Crystal record: Ti2CoCuAl4 (R-3m)

The starting structure is that of RuNiAl2 (Fm-3m), with Ru replaced by Ti and Ni replaced by equal parts of Co and Cu in one ordered arrangement.

Method
The geometry is from r2SCAN (VASP, 500 eV cutoff) under symmetry constraints. Values from PBEsol (VASP) and the machine-learned potential SevenNet-l3i5 follow a separate relaxation.

Computing times, on virtual CPUs of a shared Intel Xeon server
Method | k-points | One run
r2SCAN (VASP) | 10×10×10 | not given
r2SCAN (GPAW) | 10×10×10 | 13 min on 8 CPUs
PBEsol (VASP) | 10×10×10 | not given
MS0 (VASP) | 10×10×10 | not given
SevenNet-l3i5 | n/a | under 1 s on 1 CPU
One run is the wall time to compute the 8-atom cell from scratch, at fixed geometry with those k-points, plus any analysis of its bands, orbitals and charges, which differs between methods.

The properties listed below are for a state with no moment on Co. The density of states is a broadened average over interpolated bands, and can be 20% or more from the value at the Fermi level itself. The k-mesh alone can make changes of about 3% in the density of states, so its trend here is hardly resolved.

Structure
The crystal is trigonal, R-3m (No. 166, hexagonal axes), with a = 4.333 Å, c = 20.721 Å. Its sites are Al 6c (0, 0, 0.3689), 6c (0, 0, 0.1145); Ti 6c (0, 0, 0.2385); Co 3a (0, 0, 0); Cu 3b (0, 0, 1/2).

Properties
Property | r2SCAN | PBEsol | SevenNet-l3i5
Formation energy (eV/atom) | −0.224 | −0.243 | −0.270
Volume per atom (Å³) | 14.04 | 13.91 | 14.05
Bulk modulus (GPa) | n/a | n/a | 121
Density of states at E_F (states/eV per atom) | 0.75 | 0.84 | n/a

It has no band gap in r2SCAN, and the states at the Fermi level are mainly Ti d. The force field EAM disagrees on the volume per atom, giving 16.05 Å³.

Stability
At 0 K, SevenNet-l3i5 finds it unstable, with imaginary vibration in a supercell of 32 atoms (down to 82i cm⁻¹).